Relaxed structures: Sr2ScNbO6

In Sr2ScNbO6, every Sc atom was replaced by Al, In, La or Bi. Each began in the structure of Sr2ScNbO6, and the atoms and the lattice relaxed within its symmetry.

Sr2ScNbO6 (P4/mmm), unstable to distortion according to a learned potential, relaxed in PBEsol (Quantum ESPRESSO):
{"group": "P4/mmm", "cell": {"a": 4.025, "c": 8.097}, "sites": [["Nb", "1b", 0, 0, 0.5], ["O", "2e", 0, 0.5, 0.5], ["O", "2f", 0, 0.5, 0], ["O", "2g", 0, 0, 0.2615], ["Sc", "1a", 0, 0, 0], ["Sr", "2h", 0.5, 0.5, 0.221]]}

Sr2AlNbO6 (P4/mmm), unstable to distortion according to a learned potential, relaxed in LAK (VASP):
{"group": "P4/mmm", "cell": {"a": 3.979, "c": 7.86}, "sites": [["Al", "1a", 0, 0, 0], ["Nb", "1b", 0, 0, 0.5], ["O", "2e", 0, 0.5, 0.5], ["O", "2f", 0, 0.5, 0], ["O", "2g", 0, 0, 0.2468], ["Sr", "2h", 0.5, 0.5, 0.2164]]}

Sr2InNbO6 (P4/mmm), unstable to distortion according to a learned potential, relaxed in LAK (VASP):
{"group": "P4/mmm", "cell": {"a": 4.131, "c": 8.351}, "sites": [["In", "1a", 0, 0, 0], ["Nb", "1b", 0, 0, 0.5], ["O", "2e", 0, 0.5, 0.5], ["O", "2f", 0, 0.5, 0], ["O", "2g", 0, 0, 0.2658], ["Sr", "2h", 0.5, 0.5, 0.2227]]}

Sr2AlNbO6 (P4/mmm), held on the lattice of Sr2ScNbO6, relaxed in PBEsol (Quantum ESPRESSO):
{"group": "P4/mmm", "cell": {"a": 4.025, "c": 8.096}, "sites": [["Al", "1a", 0, 0, 0], ["Nb", "1b", 0, 0, 0.5], ["O", "2e", 0, 0.5, 0.5], ["O", "2f", 0, 0.5, 0], ["O", "2g", 0, 0, 0.2535], ["Sr", "2h", 0.5, 0.5, 0.2143]]}

Sr2AlNbO6 (P4/mmm), held on the lattice of Sr2ScNbO6, relaxed in LAK (VASP):
{"group": "P4/mmm", "cell": {"a": 4.097, "c": 8.23}, "sites": [["Al", "1a", 0, 0, 0], ["Nb", "1b", 0, 0, 0.5], ["O", "2e", 0, 0.5, 0.5], ["O", "2f", 0, 0.5, 0], ["O", "2g", 0, 0, 0.252], ["Sr", "2h", 0.5, 0.5, 0.2134]]}
